Bi2Sb2Se3S3 (Cm)

Bi2Sb2Se3S3 was modelled from Bi2Sb2Se3Te3 (Cm; itself made from Bi2Te3 by substitution) by replacing Te by S.

VASP relaxed the cell in PBE+D3(BJ), with PBE PAW potentials (S, Se, Sb, Bi_d), a 450 eV cutoff, Gaussian smearing of 0.02 eV. That geometry also served for the hybrid HSE06 (VASP) and GLLB-SC (GPAW). A copy was also relaxed with the machine-learned potential PET-MAD-S 1.6+D3(BJ).

Computing times, on virtual CPUs of a shared server
Method | k-points | One run
PBE+D3(BJ) (VASP) | 6×4×6 | not given
GLLB-SC (GPAW) | 6×4×6 | 7.6 min on 2 CPUs
HSE06 (VASP) | 3×2×3 | not given
PET-MAD-S 1.6+D3(BJ) | n/a | under 1 s on 1 CPU
One run is the wall time to compute the 10-atom cell from scratch, at fixed geometry with those k-points, plus any analysis of its bands, orbitals and charges, which differs between methods.

Spin-orbit coupling is left out of the properties listed below, though the crystal holds Bi. The formation energy's elemental references include the S8 molecule.

Property | Method and value
Band gap (eV) | PBE+D3(BJ) gives 0.14, HSE06 gives 0.45, GLLB-SC gives 0.46
Formation energy (eV/atom) | PBE+D3(BJ) gives −0.378, PET-MAD-S 1.6+D3(BJ) gives −0.399
Volume per atom (Å³) | PBE+D3(BJ) gives 25.83, PET-MAD-S 1.6+D3(BJ) gives 26.36
Bulk modulus (GPa) | PET-MAD-S 1.6+D3(BJ) gives 38

The PBE+D3(BJ) gap is so narrow that the bands may be crossed or inverted.

At 0 K, PET-MAD-S 1.6+D3(BJ) finds no imaginary vibration in a supercell of 80 atoms.

The crystal is monoclinic (Cm). Its primitive cell in extended XYZ format, in Å:
10
Lattice="0 4.0134 0 -0.8199 0 6.9035 9.3313 -2.0067 -0.0612" pbc="T T T"
Se 3.035 0 2.683
Se 2.628 2.007 6.157
Se 5.373 2.007 4.14
Sb 1.618 2.007 1.357
Sb 1.221 0 4.813
S 0.045 0 0.002
S 5.957 0 0.702
S -0.382 2.007 3.457
Bi 7.278 2.007 2.014
Bi 6.864 0 5.497

Sb has 3 S at 2.89 to 2.90 and 3 Se at 2.79 to 2.80 Å.